Relaxed structures: MgCdO2

In MgCdO2, every Mg atom was replaced by Mn, Co, Zn or Sn. Each began in the structure of MgCdO2, and the atoms and the lattice relaxed within its symmetry.

MnCdO2 (P4/mmm), spin-polarized, not the ground state, relaxed in PBE (VASP):
{"group": "P4/mmm", "cell": {"a": 3.288, "c": 4.65}, "sites": [["Cd", "1d", 0.5, 0.5, 0.5], ["Mn", "1a", 0, 0, 0], ["O", "1b", 0, 0, 0.5], ["O", "1c", 0.5, 0.5, 0]]}

MnCdO2 (P4/mmm), held on the lattice of MgCdO2, spin-polarized, relaxed in PBE (VASP):
{"group": "P4/mmm", "cell": {"a": 3.241, "c": 4.58}, "sites": [["Cd", "1d", 0.5, 0.5, 0.5], ["Mn", "1a", 0, 0, 0], ["O", "1b", 0, 0, 0.5], ["O", "1c", 0.5, 0.5, 0]]}
